Relaxed structures: InGa2AlAs4

One point defect at a time was put into InGa2AlAs4: As-on-Ga antisite; Cu interstitial. The perfect cell has 32 atoms. Its lattice was held, and the atoms relaxed.

InGa2AlAs4 (C2/m), relaxed in r2SCAN:
{"group": "C2/m", "cell": {"a": 14.308, "b": 3.803, "c": 6.601, "beta": 117.13}, "sites": [["Al", "2a", 0, 0, 0], ["As", "4i", 0.127, 0, 0.4418], ["As", "4i", 0.1286, 0.5, 0.9767], ["Ga", "4i", 0.2465, 0.5, 0.7524], ["In", "2d", 0, 0.5, 0.5]]}

A neutral As-on-Ga antisite in InGa2AlAs4 (C2/m), 32-atom cell, relaxed in r2SCAN:
32
Lattice="0 -7.6059 0 3.1494 3.803 -5.8009 11.1541 -3.803 6.1424" pbc="T T T"
As 3.543 -3.827 -3.251
As 3.543 0.024 -3.251
In 1.579 -5.704 -2.886
In 1.674 -1.901 -2.797
In 8.742 -3.856 -2.711
In 8.742 0.053 -2.711
As 6.705 -5.704 -2.457
As 6.731 -1.901 -2.453
Ga 4.282 -5.704 -1.348
Ga 11.476 -3.82 -1.179
As 4.524 -1.901 -1.204
Ga 11.476 0.017 -1.179
As 1.796 -5.704 -0.115
As 1.777 -1.901 -0.069
Al 7.299 -5.704 0.097
As 9.079 -3.833 0.054
As 9.079 0.03 0.054
Al 7.409 -1.901 0.162
As 5.167 -7.553 0.284
Al 14.237 -7.593 0.334
As 5.167 -3.856 0.284
Al 14.237 -3.816 0.334
As 12.291 -1.901 0.394
As 12.329 -5.704 0.464
Ga 2.805 -7.6 1.513
Ga 2.805 -3.809 1.513
Ga 10.074 -5.704 1.791
Ga 10.07 -1.901 1.763
As 7.473 -5.704 2.671
As 7.601 -1.901 2.728
As 10.723 -7.584 3.517
As 10.723 -3.825 3.517

A neutral As-on-Ga antisite in InGa2AlAs4 (C2/m), 32-atom cell, relaxed in PBEsol:
32
Lattice="0 -7.5331 0 3.1218 3.7665 -5.7344 11.2283 -3.7665 6.1654" pbc="T T T"
As 3.595 -3.777 -3.14
As 3.595 0.01 -3.14
In 1.556 -5.65 -2.823
In 8.738 -3.806 -2.635
In 8.738 0.04 -2.635
As 6.711 -5.65 -2.388
As 6.721 -1.883 -2.408
As 4.355 -1.883 -1.37
Ga 4.287 -5.65 -1.298
Ga 11.456 -3.756 -1.105
Ga 11.456 -0.011 -1.105
As 1.879 -5.65 -0.068
As 1.822 -1.883 -0.076
As 9.088 -3.763 0.137
As 9.088 -0.003 0.137
Al 7.229 -5.65 0.192
Al 7.232 -1.883 0.223
As 5.28 -7.524 0.305
As 5.28 -3.776 0.305
Al 14.31 -7.499 0.413
Al 14.31 -3.801 0.413
As 12.412 -5.65 0.521
As 12.443 -1.883 0.542
Ga 2.894 -7.549 1.511
Ga 2.894 -3.75 1.511
Ga 10.055 -5.65 1.765
Ga 10.092 -1.883 1.767
As 7.585 -5.65 2.803
As 7.667 -1.883 2.813
In 12.784 -5.65 3.302
As 10.759 -7.523 3.563
As 10.759 -3.776 3.563

A neutral Cu interstitial in InGa2AlAs4 (C2/m), 32-atom cell, relaxed in r2SCAN:
33
Lattice="0 -7.6059 0 3.1494 3.803 -5.8009 11.1541 -3.803 6.1424" pbc="T T T"
Al 3.155 -3.805 -5.785
Al 3.155 0.002 -5.785
Cu 5.013 -1.901 -3.453
As 3.448 -3.852 -3.213
As 3.448 0.049 -3.213
In 1.565 -1.901 -2.821
In 8.801 -3.829 -2.652
In 8.801 0.026 -2.652
As 6.689 -5.704 -2.339
As 7.002 -1.901 -2.187
Ga 4.151 -5.704 -1.377
Ga 11.463 -3.81 -1.051
Ga 4.314 -1.901 -1.065
Ga 11.463 0.007 -1.051
As 1.788 -5.704 -0.132
As 1.944 -1.901 -0.017
As 9.048 -7.556 0.156
As 9.048 -3.853 0.156
As 5.186 -7.554 0.308
Al 7.11 -5.704 0.27
As 5.186 -3.854 0.308
Al 7.084 -1.901 0.335
As 12.366 -1.901 0.446
As 12.366 -5.704 0.509
Ga 2.972 -7.806 1.601
Ga 2.972 -3.603 1.601
Ga 9.859 -1.901 1.642
Ga 9.987 -5.704 1.769
As 7.584 -5.704 2.81
As 7.564 -1.901 2.855
In 12.441 -1.901 3.173
As 10.652 -7.537 3.608
As 10.652 -3.872 3.608

A neutral Cu interstitial in InGa2AlAs4 (C2/m), 32-atom cell, relaxed in PBEsol:
33
Lattice="0 -7.5331 0 3.1218 3.7665 -5.7344 11.2283 -3.7665 6.1654" pbc="T T T"
Cu 5.007 -1.883 -3.402
As 3.466 -3.817 -3.146
As 3.466 0.051 -3.146
In 1.546 -1.883 -2.799
In 8.786 -3.805 -2.591
In 8.786 0.038 -2.591
As 6.683 -5.65 -2.266
As 6.985 -1.883 -2.128
Ga 4.165 -5.65 -1.32
Ga 11.441 -3.763 -0.997
Ga 4.279 -1.883 -1.047
Ga 11.441 -0.003 -0.997
As 1.795 -5.65 -0.121
As 1.914 -1.883 -0.002
As 9.055 -3.793 0.218
As 9.055 0.026 0.218
As 5.231 -7.487 0.333
Al 7.154 -5.65 0.317
As 5.231 -3.812 0.333
Al 14.33 -7.531 0.446
Al 14.33 -3.769 0.446
Al 7.123 -1.883 0.396
As 12.423 -1.883 0.52
As 12.422 -5.65 0.573
Ga 2.999 -7.722 1.597
Ga 2.999 -3.578 1.597
Ga 9.978 -1.883 1.746
Ga 10.04 -5.65 1.8
As 7.639 -5.65 2.862
As 7.641 -1.883 2.916
In 12.553 -1.883 3.254
As 10.694 -7.473 3.627
As 10.694 -3.827 3.627
